Crystal record: NbMo2S6 (Cm)

NbMo2S6 was modelled from NbW2S6 (Cm; itself made from WS2 by substitution) by replacing W by Mo.

PBE+D3(BJ): plane-wave DFT (GPAW), gave the structure

Computing times, on virtual CPUs of a shared server
Method | k-points | One run
PBE+D3(BJ) (GPAW) | 7×7×5 | 2.3 min on 6 CPUs
One run is the wall time to compute the 9-atom cell from scratch, at fixed geometry with those k-points, plus any analysis of its bands, orbitals and charges, which differs between methods.

The density of states is a broadened average over interpolated bands, and can be 20% or more from the value at the Fermi level itself. The orbitals' densities at the program's own Fermi level add up to more than the PBE+D3(BJ) density of states. Two such values in three are over 10% too low, and some by half. The formation energy's elemental references include the S8 molecule.

The crystal is monoclinic, Cm (No. 8), with a = 5.561 Å, b = 9.632 Å, c = 6.107 Å, β = 107.6°. Its sites are S 2a (0.571, 0, 0.731), 2a (0.749, 0, 0.264), 4b (0.081, 0.170, 0.731), 4b (0.257, 0.169, 0.264); Nb 2a (0.999, 0, 0.998); Mo 4b (0.500, 0.167, 0.998).

Formation energy (eV/atom): PBE+D3(BJ) gives −1.077
Volume per atom (Å³): PBE+D3(BJ) gives 17.32
Density of states within 0.4 eV of E_F (states/eV per atom): PBE+D3(BJ) gives 0.33

It has no band gap in PBE+D3(BJ), and the states at the Fermi level are mainly Mo d and S p. The tight-binding model GFN1-xTB disagrees on the density of states within 0.4 eV of E_F, giving 0.51 states/eV per atom.